Relaxed structures: Al5PAs4

In Al5PAs4, one As atom in 12 (site 2 of 2) was replaced by Ge or Sn. All runs used one cell of 30 atoms, in which the atoms and the lattice relaxed.

Al5PAs4 (Cm), relaxed in PBE (VASP):
{"group": "Cm", "cell": {"a": 6.961, "b": 20.107, "c": 4.019, "beta": 125.25}, "sites": [["Al", "2a", 0.0135, 0.5, 0.0135], ["Al", "4b", 0.4964, 0.4035, 0.9964], ["Al", "4b", 0.4968, 0.2001, 0.9968], ["As", "4b", 0.2498, 0.3015, 0.7498], ["As", "4b", 0.2505, 0.0984, 0.7505], ["P", "2a", 0.2496, 0.5, 0.7496]]}

Ge substituting for As (site 2 of 2) in Al5PAs4 (Cm), 1 in 12, relaxed in PBE (VASP):
30
Lattice="-4.0213 -0.0015 -5.6955 -8.026 0.0049 5.6838 2.0078 10.0851 2.8524" pbc="T T T"
P -4.015 0 -4.275
Al -1.997 4.041 -2.825
Al -2.011 8.14 -2.823
As -6.023 1.975 -1.441
As -2.011 1.986 -1.427
As -6.026 6.09 -1.434
As -2.014 6.086 -1.418
Al -4.017 10.082 -0.084
Al -8.031 1.947 0.039
Al -4.025 1.947 0.022
Al 0.003 1.949 0.02
Al -8.034 6.049 0.042
Al -4.028 6.052 0.024
Al 0 6.051 0.023
Ge -8.023 3.997 1.397
As -4.014 4.004 1.419
As 0.004 4.004 1.427
As -8.032 8.12 1.408
As -4.019 8.104 1.417
As 0.004 8.102 1.422
Al -10.035 0.008 2.758
Al -6.03 0.014 2.758
Al -6.041 4.039 2.872
Al -2.011 4.036 2.876
Al -6.031 8.13 2.863
Al -2.008 8.145 2.862
As -6.012 1.983 4.257
As -6.014 6.087 4.265
P -6.023 10.064 4.263
P -2.008 10.084 4.271

Sn substituting for As (site 2 of 2) in Al5PAs4 (Cm), 1 in 12, relaxed in PBE (VASP):
30
Lattice="-4.0287 -0.0041 -5.7064 -8.0907 0.0085 5.73 2.0107 10.1446 2.863" pbc="T T T"
Al -2.017 8.184 -2.83
Al -2.118 4.07 -2.732
As -6.038 1.965 -1.459
As -2.041 1.974 -1.399
As -6.04 6.138 -1.447
As -2.046 6.147 -1.381
P -2.011 10.136 -1.43
Al -4.026 10.131 -0.085
Al -8.048 1.831 -0.002
Al -4.055 1.933 0.042
Al -0.002 1.962 0.028
Al -0.008 6.086 0.036
Al -8.047 6.216 0.009
Al -4.06 6.115 0.051
Sn -8.108 4.015 1.43
As -4.023 4.027 1.415
As -0.033 4.027 1.437
As -4.055 8.164 1.449
As 0.002 8.158 1.42
As -8.087 8.211 1.453
Al -10.104 0.014 2.792
Al -6.072 0.026 2.78
Al -2.037 4.058 2.888
Al -6.072 8.167 2.895
Al -2.015 8.202 2.866
Al -5.944 4.068 2.965
As -6.075 1.992 4.288
As -6.076 6.126 4.311
P -6.076 10.082 4.309
P -2.038 10.132 4.306
